Relaxed structures: W2Mo2SSe7

In W2Mo2SSe7, every Mo atom was replaced by Nb or Re. Each began in the structure of W2Mo2SSe7, and the atoms and the lattice relaxed within its symmetry.

W2Mo2SSe7 (P3m1), relaxed in r2SCAN+D3(BJ) (VASP):
{"group": "P3m1", "cell": {"a": 3.283, "c": 25.92}, "sites": [["Mo", "1a", 0, 0, 0.3723], ["Mo", "1a", 0, 0, 0.8764], ["S", "1a", 0, 0, 0.1874], ["Se", "1a", 0, 0, 0.0642], ["Se", "1a", 0, 0, 0.5599], ["Se", "1a", 0, 0, 0.6889], ["Se", "1c", "2/3", "1/3", 0.3081], ["Se", "1c", "2/3", "1/3", 0.4365], ["Se", "1c", "2/3", "1/3", 0.8122], ["Se", "1c", "2/3", "1/3", 0.9405], ["W", "1c", "2/3", "1/3", 0.1291], ["W", "1c", "2/3", "1/3", 0.6244]]}

W2Nb2SSe7 (P3m1), relaxed in r2SCAN+D3(BJ) (VASP):
{"group": "P3m1", "cell": {"a": 3.357, "c": 25.696}, "sites": [["Nb", "1a", 0, 0, 0.3726], ["Nb", "1a", 0, 0, 0.8762], ["S", "1a", 0, 0, 0.1869], ["Se", "1a", 0, 0, 0.0646], ["Se", "1a", 0, 0, 0.5603], ["Se", "1a", 0, 0, 0.6882], ["Se", "1c", "2/3", "1/3", 0.3066], ["Se", "1c", "2/3", "1/3", 0.4386], ["Se", "1c", "2/3", "1/3", 0.8103], ["Se", "1c", "2/3", "1/3", 0.9423], ["W", "1c", "2/3", "1/3", 0.1292], ["W", "1c", "2/3", "1/3", 0.6242]]}

W2Nb2SSe7 (P3m1), relaxed in PBE+D3(BJ) (GPAW):
{"group": "P3m1", "cell": {"a": 3.327, "c": 25.139}, "sites": [["Nb", "1a", 0, 0, 0.3728], ["Nb", "1a", 0, 0, 0.8762], ["S", "1a", 0, 0, 0.1887], ["Se", "1a", 0, 0, 0.0623], ["Se", "1a", 0, 0, 0.558], ["Se", "1a", 0, 0, 0.6905], ["Se", "1c", "2/3", "1/3", 0.3046], ["Se", "1c", "2/3", "1/3", 0.441], ["Se", "1c", "2/3", "1/3", 0.8081], ["Se", "1c", "2/3", "1/3", 0.9444], ["W", "1c", "2/3", "1/3", 0.1292], ["W", "1c", "2/3", "1/3", 0.6242]]}
